Crystal record: SrMg6Zn4 (P-6m2)

The starting structure is a calculated one from the Alexandria database (agm006099790).

Method
Our DFT code relaxed the cell in r2SCAN, with our DFT code's soft PAW datasets, plane waves to 500 eV, Gaussian smearing of 0.1 eV. A copy was also relaxed with the hybrid HSE06 (our DFT code), PBEsol (our DFT code) and the machine-learned potential MACE-MPA-0.

Computing times, on virtual CPUs of a shared AMD EPYC server
Method | k-points | One run
r2SCAN (our DFT code) | 5×5×7 | 61 s on 1 CPU
PBEsol (our DFT code) | 5×5×7 | 26 s on 1 CPU
r2SCAN+rVV10+SOC (our DFT code) | 5×5×7 | 66 s on 2 CPUs
OFR2 (VASP) | 5×5×7 | not given
HSE06 (our DFT code) | 5×5×7 | 43 s on 8 CPUs
HISS (our DFT code) | 5×5×7 | 49 s on 8 CPUs
MACE-MPA-0 | n/a | under 1 s on 1 CPU
One run is the wall time to compute the 11-atom cell from scratch, at fixed geometry with those k-points, plus any analysis of its bands, orbitals and charges, which differs between methods.

HSE06 tends to make a metal's bands too wide and its moments too large, so a GGA is often nearer to measurement. The density of states is a broadened average over interpolated bands, and can be 20% or more from the value at the Fermi level itself.

Structure
{"space_group": "P-6m2 (No. 187)", "abc_angstrom": [7.736, 7.736, 4.487], "angles": [90, 90, 120], "sites": [["Mg", "3j", 0.1992, 0.3984, 0], ["Mg", "3k", 0.2613, 0.1306, 0.5], ["Zn", "1a", 0, 0, 0], ["Zn", "3k", 0.0957, 0.5478, 0.5], ["Sr", "1e", 0.6667, 0.3333, 0]]}

Properties
Property | r2SCAN | HSE06 | PBEsol | MACE-MPA-0
Formation energy (eV/atom) | −0.138 | −0.118 | −0.123 | −0.127
Volume per atom (Å³) | 21.14 | 21.83 | 20.85 | 21.57
Bulk modulus (GPa) | 45 | n/a | 45 | 38
Density of states within 0.4 eV of E_F (states/eV per atom) | 0.36 | 0.33 | 0.38 | n/a
Shear modulus (GPa) | 28 | n/a | n/a | 21
Debye temperature from elasticity (K) | 337 | n/a | n/a | 293
Highest phonon at Γ (cm⁻¹) | n/a | n/a | 271 | 240

It has no band gap in r2SCAN. It has none in HSE06 or HISS either.

Stability
At 0 K, PBEsol finds no imaginary vibration at the zone centre.